Relaxed structures: TaNb3W2C3

One point defect at a time was put into TaNb3W2C3: W-on-Nb antisite (site 3 of 3); Ta-on-W antisite (site 1 of 2). The perfect cell has 36 atoms. Its lattice was held, and the atoms relaxed.

TaNb3W2C3 (P3m1), relaxed in r2SCAN+SOC:
{"group": "P3m1", "cell": {"a": 3.103, "c": 14.518}, "sites": [["C", "1b", "1/3", "2/3", 0.0049], ["C", "1b", "1/3", "2/3", 0.331], ["C", "1b", "1/3", "2/3", 0.66], ["Nb", "1a", 0, 0, 0.9179], ["Nb", "1c", "2/3", "1/3", 0.4176], ["Nb", "1c", "2/3", "1/3", 0.7461], ["Ta", "1c", "2/3", "1/3", 0.09], ["W", "1a", 0, 0, 0.2519], ["W", "1a", 0, 0, 0.5806]]}

A neutral W-on-Nb antisite (site 3 of 3) in TaNb3W2C3 (P3m1), 36-atom cell, relaxed in r2SCAN:
{"group": "P3m1", "cell": {"a": 6.207, "c": 14.521}, "sites": [["C", "1b", "1/3", "2/3", 0.3394], ["C", "1b", "1/3", "2/3", 0.6687], ["C", "1b", "1/3", "2/3", 0.9964], ["C", "3d", 0.3315, 0.1657, 0.3384], ["C", "3d", 0.3329, 0.1665, 0.996], ["C", "3d", 0.3334, 0.1667, 0.6688], ["Nb", "1a", 0, 0, 0.5821], ["Nb", "1c", "2/3", "1/3", 0.0815], ["Nb", "3d", 0.0002, 0.5001, 0.2532], ["Nb", "3d", 0.166, 0.332, 0.0839], ["Nb", "3d", 0.5, 0.0001, 0.5816], ["Ta", "1a", 0, 0, 0.9108], ["Ta", "3d", 0.0006, 0.5003, 0.9108], ["W", "1a", 0, 0, 0.2566], ["W", "1c", "2/3", "1/3", 0.4184], ["W", "1c", "2/3", "1/3", 0.7479], ["W", "3d", 0.1667, 0.3333, 0.7482], ["W", "3d", 0.1667, 0.3334, 0.4185]]}

A neutral W-on-Nb antisite (site 3 of 3) in TaNb3W2C3 (P3m1), 36-atom cell, relaxed in PBEsol:
{"group": "P3m1", "cell": {"a": 6.172, "c": 14.449}, "sites": [["C", "1b", "1/3", "2/3", 0.3389], ["C", "1b", "1/3", "2/3", 0.6684], ["C", "1b", "1/3", "2/3", 0.9971], ["C", "3d", 0.3316, 0.1658, 0.338], ["C", "3d", 0.3329, 0.1665, 0.9967], ["C", "3d", 0.3334, 0.1667, 0.6685], ["Nb", "1a", 0, 0, 0.5823], ["Nb", "1c", "2/3", "1/3", 0.0816], ["Nb", "3d", 0.0002, 0.5001, 0.2533], ["Nb", "3d", 0.166, 0.332, 0.0838], ["Nb", "3d", 0.5, 0.0001, 0.5818], ["Ta", "1a", 0, 0, 0.9112], ["Ta", "3d", 0.0006, 0.5003, 0.9113], ["W", "1a", 0, 0, 0.2563], ["W", "1c", "2/3", "1/3", 0.418], ["W", "1c", "2/3", "1/3", 0.7477], ["W", "3d", 0.1666, 0.3333, 0.7479], ["W", "3d", 0.1667, 0.3334, 0.4182]]}

A neutral W-on-Nb antisite (site 3 of 3) in TaNb3W2C3 (P3m1), 36-atom cell, relaxed in r2SCAN+SOC:
{"group": "P3m1", "cell": {"a": 6.206, "c": 14.518}, "sites": [["C", "1b", "1/3", "2/3", 0.3394], ["C", "1b", "1/3", "2/3", 0.6688], ["C", "1b", "1/3", "2/3", 0.9963], ["C", "3d", 0.3316, 0.1658, 0.3384], ["C", "3d", 0.3329, 0.1665, 0.996], ["C", "3d", 0.3334, 0.1667, 0.6688], ["Nb", "1a", 0, 0, 0.5822], ["Nb", "1c", "2/3", "1/3", 0.0815], ["Nb", "3d", 0.0002, 0.5001, 0.2532], ["Nb", "3d", 0.166, 0.332, 0.0838], ["Nb", "3d", 0.5, 0.0001, 0.5817], ["Ta", "1a", 0, 0, 0.9108], ["Ta", "3d", 0.0006, 0.5003, 0.9108], ["W", "1a", 0, 0, 0.2568], ["W", "1c", "2/3", "1/3", 0.4183], ["W", "1c", "2/3", "1/3", 0.7479], ["W", "3d", 0.1667, 0.3333, 0.7482], ["W", "3d", 0.1667, 0.3333, 0.4184]]}

A neutral Ta-on-W antisite (site 1 of 2) in TaNb3W2C3 (P3m1), 36-atom cell, relaxed in r2SCAN:
{"group": "P3m1", "cell": {"a": 6.207, "c": 14.521}, "sites": [["C", "1c", "2/3", "1/3", 0.3398], ["C", "1c", "2/3", "1/3", 0.6684], ["C", "1c", "2/3", "1/3", 0.9963], ["C", "3d", 0.1667, 0.3334, 0.3398], ["C", "3d", 0.1669, 0.3337, 0.9961], ["C", "3d", 0.1673, 0.3345, 0.6675], ["Nb", "1a", 0, 0, 0.083], ["Nb", "1b", "1/3", "2/3", 0.2537], ["Nb", "1b", "1/3", "2/3", 0.5819], ["Nb", "3d", 0.0005, 0.5002, 0.0829], ["Nb", "3d", 0.3333, "1/6", 0.2539], ["Nb", "3d", 0.3335, 0.1667, 0.5813], ["Ta", "1a", 0, 0, 0.7499], ["Ta", "1b", "1/3", "2/3", 0.91], ["Ta", "3d", 0.3342, 0.1671, 0.9116], ["W", "1a", 0, 0, 0.4192], ["W", "3d", 0.5, 0.0001, 0.4187], ["W", "3d", 0.5002, 0.0004, 0.7475]]}

A neutral Ta-on-W antisite (site 1 of 2) in TaNb3W2C3 (P3m1), 36-atom cell, relaxed in PBEsol:
{"group": "P3m1", "cell": {"a": 6.172, "c": 14.449}, "sites": [["C", "1c", "2/3", "1/3", 0.3393], ["C", "1c", "2/3", "1/3", 0.6681], ["C", "1c", "2/3", "1/3", 0.9969], ["C", "3d", 0.1667, 0.3334, 0.3393], ["C", "3d", 0.1669, 0.3337, 0.9967], ["C", "3d", 0.1673, 0.3345, 0.6672], ["Nb", "1a", 0, 0, 0.0829], ["Nb", "1b", "1/3", "2/3", 0.2538], ["Nb", "1b", "1/3", "2/3", 0.5819], ["Nb", "3d", 0.0005, 0.5003, 0.0829], ["Nb", "3d", 0.3333, "1/6", 0.2541], ["Nb", "3d", 0.3335, 0.1667, 0.5816], ["Ta", "1a", 0, 0, 0.7497], ["Ta", "1b", "1/3", "2/3", 0.9105], ["Ta", "3d", 0.3342, 0.1671, 0.9121], ["W", "1a", 0, 0, 0.4188], ["W", "3d", 0.5, 0, 0.4184], ["W", "3d", 0.5001, 0.0002, 0.7472]]}

A neutral Ta-on-W antisite (site 1 of 2) in TaNb3W2C3 (P3m1), 36-atom cell, relaxed in r2SCAN+SOC:
{"group": "P3m1", "cell": {"a": 6.206, "c": 14.518}, "sites": [["C", "1a", 0, 0, 0.3397], ["C", "1a", 0, 0, 0.6684], ["C", "1a", 0, 0, 0.9962], ["C", "3d", 0.5, 0, 0.3397], ["C", "3d", 0.5002, 0.0004, 0.996], ["C", "3d", 0.5005, 0.0011, 0.6675], ["Nb", "1b", "1/3", "2/3", 0.083], ["Nb", "1c", "2/3", "1/3", 0.2537], ["Nb", "1c", "2/3", "1/3", 0.582], ["Nb", "3d", 0.1666, 0.3332, 0.5814], ["Nb", "3d", 0.1667, 0.3333, 0.2539], ["Nb", "3d", 0.3338, 0.1669, 0.0829], ["Ta", "1b", "1/3", "2/3", 0.7499], ["Ta", "1c", "2/3", "1/3", 0.91], ["Ta", "3d", 0.1662, 0.3324, 0.9116], ["W", "1b", "1/3", "2/3", 0.4192], ["W", "3d", 0.333, 0.1665, 0.7475], ["W", "3d", 0.3333, 0.1666, 0.4187]]}
